Relaxed structures: ScAg5As

Biaxial strain was applied to ScAg5As in the (001) plane. Positive strain is tensile. Indices refer to the conventional cell of the ordered crystal (P4/mmm). The atoms and the rest of the lattice relaxed, so that the only stress is the imposed one.

ScAg5As (P4/mmm), relaxed in r2SCAN+SOC (our DFT code):
{"group": "P4/mmm", "cell": {"a": 4.281, "c": 7.355}, "sites": [["Ag", "1c", 0.5, 0.5, 0], ["Ag", "4i", 0, 0.5, 0.273], ["As", "1d", 0.5, 0.5, 0.5], ["Sc", "1a", 0, 0, 0]]}

ScAg5As (P4/mmm), relaxed in LDA (CP2K):
{"group": "P4/mmm", "cell": {"a": 4.196, "c": 7.228}, "sites": [["Ag", "1c", 0.5, 0.5, 0], ["Ag", "4i", 0, 0.5, 0.2718], ["As", "1d", 0.5, 0.5, 0.5], ["Sc", "1a", 0, 0, 0]]}

ScAg5As (P4/mmm), -1% biaxial strain in the (001) plane, relaxed in r2SCAN (our DFT code):
{"group": "P4/mmm", "cell": {"a": 4.235, "c": 7.482}, "sites": [["Ag", "1c", 0.5, 0.5, 0], ["Ag", "4i", 0, 0.5, 0.2725], ["As", "1d", 0.5, 0.5, 0.5], ["Sc", "1a", 0, 0, 0]]}

ScAg5As (P4/mmm), -1% biaxial strain in the (001) plane, relaxed in PBEsol (our DFT code):
{"group": "P4/mmm", "cell": {"a": 4.198, "c": 7.361}, "sites": [["Ag", "1c", 0.5, 0.5, 0], ["Ag", "4i", 0, 0.5, 0.2732], ["As", "1d", 0.5, 0.5, 0.5], ["Sc", "1a", 0, 0, 0]]}

ScAg5As (P4/mmm), -1% biaxial strain in the (001) plane, relaxed in r2SCAN+SOC (our DFT code):
{"group": "P4/mmm", "cell": {"a": 4.239, "c": 7.459}, "sites": [["Ag", "1c", 0.5, 0.5, 0], ["Ag", "4i", 0, 0.5, 0.2726], ["As", "1d", 0.5, 0.5, 0.5], ["Sc", "1a", 0, 0, 0]]}

ScAg5As (P4/mmm), -1% biaxial strain in the (001) plane, relaxed in HSE06 (our DFT code):
{"group": "P4/mmm", "cell": {"a": 4.331, "c": 7.277}, "sites": [["Ag", "1c", 0.5, 0.5, 0], ["Ag", "4i", 0, 0.5, 0.2764], ["As", "1d", 0.5, 0.5, 0.5], ["Sc", "1a", 0, 0, 0]]}

ScAg5As (P4/mmm), -1% biaxial strain in the (001) plane, relaxed in LDA (CP2K):
{"group": "P4/mmm", "cell": {"a": 4.154, "c": 7.35}, "sites": [["Ag", "1c", 0.5, 0.5, 0], ["Ag", "4i", 0, 0.5, 0.271], ["As", "1d", 0.5, 0.5, 0.5], ["Sc", "1a", 0, 0, 0]]}

ScAg5As (P4/mmm), +1% biaxial strain in the (001) plane, relaxed in r2SCAN (our DFT code):
{"group": "P4/mmm", "cell": {"a": 4.321, "c": 7.267}, "sites": [["Ag", "1c", 0.5, 0.5, 0], ["Ag", "4i", 0, 0.5, 0.2734], ["As", "1d", 0.5, 0.5, 0.5], ["Sc", "1a", 0, 0, 0]]}

ScAg5As (P4/mmm), +1% biaxial strain in the (001) plane, relaxed in PBEsol (our DFT code):
{"group": "P4/mmm", "cell": {"a": 4.283, "c": 7.143}, "sites": [["Ag", "1c", 0.5, 0.5, 0], ["Ag", "4i", 0, 0.5, 0.2744], ["As", "1d", 0.5, 0.5, 0.5], ["Sc", "1a", 0, 0, 0]]}

ScAg5As (P4/mmm), +1% biaxial strain in the (001) plane, relaxed in r2SCAN+SOC (our DFT code):
{"group": "P4/mmm", "cell": {"a": 4.324, "c": 7.256}, "sites": [["Ag", "1c", 0.5, 0.5, 0], ["Ag", "4i", 0, 0.5, 0.2733], ["As", "1d", 0.5, 0.5, 0.5], ["Sc", "1a", 0, 0, 0]]}

ScAg5As (P4/mmm), +1% biaxial strain in the (001) plane, relaxed in HSE06 (our DFT code):
{"group": "P4/mmm", "cell": {"a": 4.418, "c": 7.103}, "sites": [["Ag", "1c", 0.5, 0.5, 0], ["Ag", "4i", 0, 0.5, 0.2765], ["As", "1d", 0.5, 0.5, 0.5], ["Sc", "1a", 0, 0, 0]]}

ScAg5As (P4/mmm), +1% biaxial strain in the (001) plane, relaxed in LDA (CP2K):
{"group": "P4/mmm", "cell": {"a": 4.238, "c": 7.118}, "sites": [["Ag", "1c", 0.5, 0.5, 0], ["Ag", "4i", 0, 0.5, 0.2724], ["As", "1d", 0.5, 0.5, 0.5], ["Sc", "1a", 0, 0, 0]]}

ScAg5As (P4/mmm), +2% biaxial strain in the (001) plane, relaxed in r2SCAN (our DFT code):
{"group": "P4/mmm", "cell": {"a": 4.364, "c": 7.166}, "sites": [["Ag", "1c", 0.5, 0.5, 0], ["Ag", "4i", 0, 0.5, 0.2736], ["As", "1d", 0.5, 0.5, 0.5], ["Sc", "1a", 0, 0, 0]]}

ScAg5As (P4/mmm), +2% biaxial strain in the (001) plane, relaxed in PBEsol (our DFT code):
{"group": "P4/mmm", "cell": {"a": 4.325, "c": 7.037}, "sites": [["Ag", "1c", 0.5, 0.5, 0], ["Ag", "4i", 0, 0.5, 0.2748], ["As", "1d", 0.5, 0.5, 0.5], ["Sc", "1a", 0, 0, 0]]}

ScAg5As (P4/mmm), +2% biaxial strain in the (001) plane, relaxed in r2SCAN+SOC (our DFT code):
{"group": "P4/mmm", "cell": {"a": 4.367, "c": 7.154}, "sites": [["Ag", "1c", 0.5, 0.5, 0], ["Ag", "4i", 0, 0.5, 0.2736], ["As", "1d", 0.5, 0.5, 0.5], ["Sc", "1a", 0, 0, 0]]}

ScAg5As (P4/mmm), +2% biaxial strain in the (001) plane, relaxed in HSE06 (our DFT code):
{"group": "P4/mmm", "cell": {"a": 4.462, "c": 7.003}, "sites": [["Ag", "1c", 0.5, 0.5, 0], ["Ag", "4i", 0, 0.5, 0.2766], ["As", "1d", 0.5, 0.5, 0.5], ["Sc", "1a", 0, 0, 0]]}

ScAg5As (P4/mmm), +2% biaxial strain in the (001) plane, relaxed in LDA (CP2K):
{"group": "P4/mmm", "cell": {"a": 4.28, "c": 7.013}, "sites": [["Ag", "1c", 0.5, 0.5, 0], ["Ag", "4i", 0, 0.5, 0.2728], ["As", "1d", 0.5, 0.5, 0.5], ["Sc", "1a", 0, 0, 0]]}

ScAg5As (P4/mmm), +2% biaxial strain in the (001) plane, other dimensions held, relaxed in r2SCAN (our DFT code):
{"group": "P4/mmm", "cell": {"a": 4.364, "c": 7.375}, "sites": [["Ag", "1c", 0.5, 0.5, 0], ["Ag", "4i", 0, 0.5, 0.2723], ["As", "1d", 0.5, 0.5, 0.5], ["Sc", "1a", 0, 0, 0]]}

ScAg5As (P4/mmm), +2% biaxial strain in the (001) plane, other dimensions held, relaxed in PBEsol (our DFT code):
{"group": "P4/mmm", "cell": {"a": 4.325, "c": 7.247}, "sites": [["Ag", "1c", 0.5, 0.5, 0], ["Ag", "4i", 0, 0.5, 0.2733], ["As", "1d", 0.5, 0.5, 0.5], ["Sc", "1a", 0, 0, 0]]}

ScAg5As (P4/mmm), +2% biaxial strain in the (001) plane, other dimensions held, relaxed in r2SCAN+SOC (our DFT code):
{"group": "P4/mmm", "cell": {"a": 4.367, "c": 7.355}, "sites": [["Ag", "1c", 0.5, 0.5, 0], ["Ag", "4i", 0, 0.5, 0.2723], ["As", "1d", 0.5, 0.5, 0.5], ["Sc", "1a", 0, 0, 0]]}

ScAg5As (P4/mmm), +2% biaxial strain in the (001) plane, other dimensions held, relaxed in HSE06 (our DFT code):
{"group": "P4/mmm", "cell": {"a": 4.462, "c": 7.188}, "sites": [["Ag", "1c", 0.5, 0.5, 0], ["Ag", "4i", 0, 0.5, 0.2759], ["As", "1d", 0.5, 0.5, 0.5], ["Sc", "1a", 0, 0, 0]]}

ScAg5As (P4/mmm), +2% biaxial strain in the (001) plane, other dimensions held, relaxed in LDA (CP2K):
{"group": "P4/mmm", "cell": {"a": 4.28, "c": 7.228}, "sites": [["Ag", "1c", 0.5, 0.5, 0], ["Ag", "4i", 0, 0.5, 0.2711], ["As", "1d", 0.5, 0.5, 0.5], ["Sc", "1a", 0, 0, 0]]}
